Crystal record: Mo2SnS3Se3 (P3m1)

This crystal was derived from Hf2SnS3Se3 (P3m1; itself made from HfS2 by substitution) by replacing Hf by Mo.

VASP relaxed the cell in r2SCAN+rVV10, with PBE PAW potentials (S, Se, Mo_sv, Sn_d), a 500 eV cutoff, Gaussian smearing of 0.1 eV. That geometry also served for the hybrid HSE06 (VASP). A copy was also relaxed with rev-vdW-DF2 (VASP).

Computing times, on virtual CPUs of a shared Intel Xeon server
Method | k-points | One run
r2SCAN+rVV10 (VASP) | 10×10×2 | 5.1 min on 2 CPUs
rev-vdW-DF2 (VASP) | 10×10×2 | 2.7 min on 4 CPUs
LAK (VASP) | 10×10×2 | 11 min on 1 CPU
TASK (VASP) | 10×10×2 | 30 min on 1 CPU
HSE06 (VASP) | 10×10×2 | 15 min on 16 CPUs
HSE12s (VASP) | 6×6×1 | 10 min on 8 CPUs
One run is the wall time to compute the 9-atom cell from scratch, at fixed geometry with those k-points, plus any analysis of its bands, orbitals and charges, which differs between methods. HSE06 (VASP) takes its exact exchange from every second k-point along each axis.

A machine-learned potential finds that this structure, once disturbed, distorts and gains at least 91 meV per atom. The formation energy's elemental references include the S8 molecule. HSE06 tends to make a metal's bands too wide and its moments too large, so a GGA is often nearer to measurement. The density of states is a broadened average over interpolated bands, and can be 20% or more from the value at the Fermi level itself.

Trigonal, P3m1 (No. 156), with a = 3.457 Å, c = 18.222 Å
S 1c (2/3, 1/3, 0.2483), 1b (1/3, 2/3, 0.0894), 1c (2/3, 1/3, 0.9207)
Se 1c (2/3, 1/3, 0.5773), 1b (1/3, 2/3, 0.4145), 1b (1/3, 2/3, 0.7539)
Sn 1a (0, 0, 0.0053)
Mo 1a (0, 0, 0.3251), 1a (0, 0, 0.6656)

Method | Formation energy (eV/atom) | Volume per atom (Å³) | Density of states at E_F (states/eV per atom)
r2SCAN+rVV10 | −0.509 | 20.96 | 0.27
HSE06 | n/a | n/a | 0.16
rev-vdW-DF2 | −0.458 | 20.66 | 0.33

It has no band gap in r2SCAN+rVV10, and the states at the Fermi level are mainly Mo d and Se p. It has none in HSE06 either.